Relaxed structures: ZrReS4

Sheets with different numbers of (001) layers were taken from layered ZrReS4, stacked as in the bulk. Indices refer to the conventional cell of the ordered crystal (C2/m). Each sheet stands free in vacuum, and its atoms and in-plane lattice relaxed.

ZrReS4 (C2/m), relaxed in rVV10:
{"group": "C2/m", "cell": {"a": 11.963, "b": 6.832, "c": 6.347, "beta": 107.92}, "sites": [["Re", "4h", 0, 0.2953, 0.5], ["S", "4i", 0.1074, 0, 0.7229], ["S", "4i", 0.1252, 0.5, 0.775], ["S", "8j", 0.1162, 0.2557, 0.2431], ["Zr", "4i", 0.2484, 0.5, 0.5031]]}

A sheet of ZrReS4 (C2/m), 1 layer, relaxed in r2SCAN+rVV10:
12
Lattice="6.8321 0.0163 0 -3.3464 5.8597 0 0 0 16.32" pbc="T T F"
S 3.489 1.992 6.535
S -0.074 1.95 6.631
S -1.705 4.805 6.631
S 1.923 4.984 6.829
Zr 1.73 0.988 8.158
Re 4.998 1.276 8.16
Re 3.639 3.657 8.16
Zr 0.075 3.928 8.162
S 3.368 5.809 9.491
S 3.51 0.111 9.688
S 1.879 2.966 9.688
S 5.148 2.94 9.785

A sheet of ZrReS4 (C2/m), 1 layer, relaxed in rVV10:
12
Lattice="6.9017 0.007 0 -3.3886 5.9337 0 0 0 16.32" pbc="T T F"
S 3.519 2.01 6.508
S -0.068 1.974 6.611
S -1.723 4.873 6.611
S 1.93 5.037 6.808
Zr 1.757 1.003 8.158
Re 5.052 1.276 8.16
Re 3.666 3.703 8.16
Zr 0.06 3.968 8.162
S 3.399 5.876 9.512
S 3.54 0.099 9.709
S 1.884 2.998 9.709
S 5.199 2.969 9.812

A sheet of ZrReS4 (C2/m), 2 layers, relaxed in r2SCAN+rVV10:
24
Lattice="6.8412 0.024 0 -3.3442 5.8559 0 0 0 22.3578" pbc="T T F"
S 3.512 2.005 6.487
S -0.084 1.948 6.69
S -1.709 4.793 6.69
S 1.948 4.995 6.804
Zr 1.845 1.054 8.136
Re 4.97 1.265 8.181
Re 3.615 3.638 8.181
Zr 0.157 3.973 8.15
S 3.408 5.829 9.452
S 3.523 0.098 9.733
S 1.875 2.984 9.733
S 5.162 2.948 9.756
S 1.807 1.032 12.602
S 5.095 0.996 12.625
S 3.447 3.882 12.625
S 0.217 4.007 12.906
Re 3.355 0.343 14.176
Re 2 2.715 14.176
Zr 5.124 2.926 14.222
Zr 3.468 5.863 14.207
S 1.678 4.841 15.554
S 0.213 2.008 15.668
S -1.506 5.019 15.668
S 3.458 1.975 15.871

A sheet of ZrReS4 (C2/m), 2 layers, relaxed in rVV10:
24
Lattice="6.9152 0.0177 0 -3.386 5.9292 0 0 0 22.3578" pbc="T T F"
S 3.549 2.027 6.456
S -0.077 1.974 6.672
S -1.725 4.86 6.672
S 1.962 5.052 6.777
Zr 1.877 1.072 8.132
Zr 0.156 4.02 8.14
Re 5.022 1.268 8.182
Re 3.644 3.681 8.182
S 3.447 5.9 9.469
S 3.558 0.089 9.752
S -1.691 2.966 9.776
S 1.885 3.019 9.752
S 1.817 1.038 12.582
S 5.156 1.002 12.606
S 3.483 3.932 12.606
S 0.209 4.051 12.889
Re 3.397 0.34 14.176
Re 2.019 2.753 14.176
Zr 5.164 2.949 14.225
Zr 3.499 5.93 14.218
S 1.693 4.898 15.58
S 0.203 2.03 15.686
S -1.535 5.072 15.686
S 3.493 1.995 15.902

A sheet of ZrReS4 (C2/m), 3 layers, relaxed in r2SCAN+rVV10:
36
Lattice="6.834 0.0198 0 -3.3443 5.856 0 0 0 28.3957" pbc="T T F"
S 3.515 2.008 6.486
S -0.079 1.951 6.692
S -1.704 4.797 6.692
S 1.952 4.997 6.802
Zr 1.855 1.059 8.136
Zr 0.166 3.978 8.149
Re 4.972 1.265 8.185
Re 3.616 3.639 8.185
S 3.408 5.829 9.456
S 3.524 0.098 9.735
S 1.875 2.985 9.735
S -1.673 2.928 9.756
S 1.807 1.032 12.569
S 5.075 1.006 12.669
S 3.445 3.86 12.669
S 0.24 4.02 12.875
Zr 0.063 0.036 14.181
Re 3.32 0.315 14.198
Re 1.958 2.7 14.198
Zr -1.619 2.958 14.215
S 1.694 4.85 15.521
S 0.203 2.009 15.727
S -1.511 5.01 15.727
S 3.471 1.982 15.826
S 0.117 0.067 18.639
S 3.403 0.029 18.66
S 1.754 2.916 18.66
S -1.474 3.041 18.94
Re 0.306 1.749 20.211
Zr 1.767 4.892 20.247
Re -1.682 5.231 20.211
Zr 3.423 1.955 20.259
S -0.018 3.873 21.594
S 5.357 1.063 21.704
S 3.638 4.074 21.704
S 1.763 1.007 21.91

A sheet of ZrReS4 (C2/m), 3 layers, relaxed in rVV10:
36
Lattice="6.9069 0.0127 0 -3.3862 5.9294 0 0 0 28.3957" pbc="T T F"
S 3.552 2.029 6.454
S -0.072 1.977 6.671
S -1.72 4.863 6.671
S 1.965 5.054 6.777
Zr 1.884 1.076 8.129
Zr 0.162 4.024 8.139
Re 5.022 1.269 8.185
Re 3.645 3.681 8.185
S 3.445 5.899 9.472
S 3.557 0.09 9.754
S -1.686 2.969 9.78
S 1.884 3.018 9.754
S 1.826 1.043 12.539
S 5.139 1.01 12.649
S 3.481 3.913 12.649
S 0.229 4.062 12.857
Zr 0.083 0.048 14.181
Re 3.358 0.31 14.198
Re 1.973 2.735 14.198
Zr -1.659 2.984 14.215
S 1.716 4.912 15.538
S 0.192 2.035 15.747
S -1.536 5.061 15.747
S 3.505 2.002 15.856
S 3.447 0.027 18.642
S 0.11 0.063 18.616
S 1.775 2.955 18.642
S -1.5 3.075 18.924
Re 0.309 1.776 20.21
Re -1.7 5.293 20.21
Zr 3.447 1.968 20.267
Zr 1.783 4.95 20.256
S -0.02 3.92 21.619
S 5.403 1.067 21.724
S 3.665 4.111 21.724
S 1.779 1.016 21.942
